Sc3GeTe2 (Fddd)

The starting structure is a calculated one from the Alexandria database (agm005641390).

The geometry is from r2SCAN (our DFT code, 500 eV cutoff) under symmetry constraints. Single-point runs followed with the hybrid HSE06 (our DFT code). Values from PBEsol (our DFT code) and the machine-learned potential SevenNet-l3i5 follow a separate relaxation.

Computing times, on virtual CPUs of a shared AMD EPYC server
Method | k-points | One run
r2SCAN (our DFT code) | 5×5×5 | 2 min on 2 CPUs
r2SCAN (VASP) | 5×5×5 | not given
PBEsol (our DFT code) | 5×5×5 | 81 s on 2 CPUs
r2SCAN+SOC (our DFT code) | 5×5×5 | 85 s on 8 CPUs
HSE06 (our DFT code) | 5×5×5 | 2.2 min on 16 CPUs
HISS (our DFT code) | 5×5×5 | 1.8 min on 16 CPUs
SevenNet-l3i5 | n/a | under 1 s on 1 CPU
One run is the wall time to compute the 24-atom cell from scratch, at fixed geometry with those k-points, plus any analysis of its bands, orbitals and charges, which differs between methods.

HSE06 tends to make a metal's bands too wide and its moments too large, so a GGA is often nearer to measurement. The density of states is a broadened average over interpolated bands, and can be 20% or more from the value at the Fermi level itself.

Property | r2SCAN | HSE06 | PBEsol | SevenNet-l3i5
Formation energy (eV/atom) | −1.284 | n/a | −1.153 | −1.122
Volume per atom (Å³) | 24.07 | n/a | 23.10 | 24.73
Bulk modulus (GPa) | n/a | n/a | 73 | 65
Density of states within 0.4 eV of E_F (states/eV per atom) | 0.42 | 0.34 | 0.41 | n/a
Shear modulus (GPa) | n/a | n/a | 44 | 27
Debye temperature from elasticity (K) | n/a | n/a | 328 | 263
Highest phonon at Γ (cm⁻¹) | n/a | n/a | 244 | 212

It has no band gap in r2SCAN, and the states at the Fermi level are mainly Sc d. It has none in HSE06 or HISS either.

At 0 K, PBEsol finds no imaginary vibration at the zone centre.

The crystal is orthorhombic, Fddd (No. 70, origin choice 1), with a = 8.199 Å, b = 11.557 Å, c = 24.382 Å. Its sites are Sc 16e (0.280, 0, 0), 32h (0.015, 0.2357, 0.5888); Ge 16g (0, 0, 0.4165); Te 16g (0, 0, 0.2468), 16g (0, 0, 0.0807).